Relaxed structures: Hf4C2AsSe

Biaxial strain was applied to Hf4C2AsSe in the (0001) plane. Positive strain is tensile. The atoms and the rest of the lattice relaxed, so that the only stress is the imposed one.

Hf4C2AsSe (P-6m2), relaxed in r2SCAN (VASP):
{"group": "P-6m2", "cell": {"a": 3.427, "c": 12.39}, "sites": [["As", "1a", 0, 0, 0], ["C", "2i", "2/3", "1/3", 0.2497], ["Hf", "2g", 0, 0, 0.3445], ["Hf", "2h", "1/3", "2/3", 0.1507], ["Se", "1d", "1/3", "2/3", 0.5]]}

Hf4C2AsSe (P-6m2), relaxed in PBEsol (GPAW):
{"group": "P-6m2", "cell": {"a": 3.395, "c": 12.426}, "sites": [["As", "1a", 0, 0, 0], ["C", "2i", "2/3", "1/3", 0.25], ["Hf", "2g", 0, 0, 0.346], ["Hf", "2h", "1/3", "2/3", 0.152], ["Se", "1d", "1/3", "2/3", 0.5]]}

Hf4C2AsSe (P-6m2), -0.75% biaxial strain in the (0001) plane, relaxed in r2SCAN (VASP):
{"group": "P-6m2", "cell": {"a": 3.401, "c": 12.452}, "sites": [["As", "1a", 0, 0, 0], ["C", "2i", "2/3", "1/3", 0.2497], ["Hf", "2g", 0, 0, 0.3447], ["Hf", "2h", "1/3", "2/3", 0.1509], ["Se", "1d", "1/3", "2/3", 0.5]]}

Hf4C2AsSe (P-6m2), -0.75% biaxial strain in the (0001) plane, relaxed in PBEsol (GPAW):
{"group": "P-6m2", "cell": {"a": 3.37, "c": 12.495}, "sites": [["As", "1a", 0, 0, 0], ["C", "2i", "2/3", "1/3", 0.2501], ["Hf", "2g", 0, 0, 0.3462], ["Hf", "2h", "1/3", "2/3", 0.1522], ["Se", "1d", "1/3", "2/3", 0.5]]}

Hf4C2AsSe (P-6m2), -1.5% biaxial strain in the (0001) plane, relaxed in r2SCAN (VASP):
{"group": "P-6m2", "cell": {"a": 3.376, "c": 12.518}, "sites": [["As", "1a", 0, 0, 0], ["C", "2i", "2/3", "1/3", 0.2497], ["Hf", "2g", 0, 0, 0.3451], ["Hf", "2h", "1/3", "2/3", 0.1513], ["Se", "1d", "1/3", "2/3", 0.5]]}

Hf4C2AsSe (P-6m2), -1.5% biaxial strain in the (0001) plane, relaxed in PBEsol (GPAW):
{"group": "P-6m2", "cell": {"a": 3.345, "c": 12.566}, "sites": [["As", "1a", 0, 0, 0], ["C", "2i", "2/3", "1/3", 0.2502], ["Hf", "2g", 0, 0, 0.3466], ["Hf", "2h", "1/3", "2/3", 0.1526], ["Se", "1d", "1/3", "2/3", 0.5]]}

Hf4C2AsSe (P-6m2), -2.25% biaxial strain in the (0001) plane, relaxed in r2SCAN (VASP):
{"group": "P-6m2", "cell": {"a": 3.35, "c": 12.587}, "sites": [["As", "1a", 0, 0, 0], ["C", "2i", "2/3", "1/3", 0.2498], ["Hf", "2g", 0, 0, 0.3454], ["Hf", "2h", "1/3", "2/3", 0.1518], ["Se", "1d", "1/3", "2/3", 0.5]]}

Hf4C2AsSe (P-6m2), -2.25% biaxial strain in the (0001) plane, relaxed in PBEsol (GPAW):
{"group": "P-6m2", "cell": {"a": 3.319, "c": 12.641}, "sites": [["As", "1a", 0, 0, 0], ["C", "2i", "2/3", "1/3", 0.2504], ["Hf", "2g", 0, 0, 0.3469], ["Hf", "2h", "1/3", "2/3", 0.1529], ["Se", "1d", "1/3", "2/3", 0.5]]}

Hf4C2AsSe (P-6m2), -2.25% biaxial strain in the (0001) plane, other dimensions held, relaxed in r2SCAN (VASP):
{"group": "P-6m2", "cell": {"a": 3.35, "c": 12.391}, "sites": [["As", "1a", 0, 0, 0], ["C", "2i", "2/3", "1/3", 0.2498], ["Hf", "2g", 0, 0, 0.3458], ["Hf", "2h", "1/3", "2/3", 0.1511], ["Se", "1d", "1/3", "2/3", 0.5]]}

Hf4C2AsSe (P-6m2), -2.25% biaxial strain in the (0001) plane, other dimensions held, relaxed in PBEsol (GPAW):
{"group": "P-6m2", "cell": {"a": 3.319, "c": 12.425}, "sites": [["As", "1a", 0, 0, 0], ["C", "2i", "2/3", "1/3", 0.2502], ["Hf", "2g", 0, 0, 0.3472], ["Hf", "2h", "1/3", "2/3", 0.1522], ["Se", "1d", "1/3", "2/3", 0.5]]}
